Computed properties of AuCuIn2Te4 (I-4)

The starting structure is a calculated one from the Open Quantum Materials Database.

How was it computed?
We optimised the atoms and lattice with plane-wave r2SCAN in our DFT code, keeping the symmetry. For comparison we relaxed it with PBEsol (our DFT code), the machine-learned potential PET-OMat-S+D3(BJ) and the hybrid HSE06 (our DFT code).

Computing times, on virtual CPUs of a shared AMD EPYC server
Method | k-points | One run
r2SCAN (our DFT code) | 6×6×6 | 2 min on 1 CPU
r2SCAN (VASP) | 6×6×6 | not given
PBEsol (our DFT code) | 6×6×6 | 94 s on 1 CPU
r2SCAN+D4+SOC (our DFT code) | 6×6×6 | 2.2 min on 2 CPUs
HSE06 (our DFT code) | 2×2×2 | 45 s on 1 CPU
HSE06 (VASP) | 2×2×2 | not given
PET-OMat-S+D3(BJ) | n/a | under 1 s on 1 CPU
One run is the wall time to compute the 8-atom cell from scratch, at fixed geometry with those k-points, plus any analysis of its bands, orbitals and charges, which differs between methods. Semilocal runs correct the energies, forces and stresses of HSE06 (our DFT code) and HSE06 (VASP) for a coarse k-mesh, and a single run's time leaves them out.

Where are the atoms?
The crystal is tetragonal (I-4). Its primitive cell in JSON:
{"lattice_angstrom": [[3.1649, 3.1649, -6.3461], [-3.1649, -3.1649, -6.3461], [-3.1649, 3.1649, 6.3461]], "species": ["Cu", "In", "In", "Te", "Te", "Te", "Te", "Au"], "fractional": [[0.0, 0.0, 0.0], [0.5, 0.5, 0.0], [0.25, 0.75, 0.5], [0.6525, 0.6409, 0.534], [0.8815, 0.3475, 0.9884], [0.1069, 0.1185, 0.466], [0.3591, 0.8931, 0.0116], [0.75, 0.25, 0.5]]}

In has 4 Te at 2.82 to 2.84 Å; Cu has 4 Te at 2.59 Å.

What does the calculation predict?
Formation energy (eV/atom): r2SCAN gives −0.330, PBEsol gives −0.194, PET-OMat-S+D3(BJ) gives −0.167, HSE06 gives −0.382
Bulk modulus (GPa): PBEsol gives 51, PET-OMat-S+D3(BJ) gives 49
Shear modulus (GPa): PBEsol gives 18, PET-OMat-S+D3(BJ) gives 15

What is known of its stability?
At 0 K, PBEsol finds no imaginary vibration at the zone centre.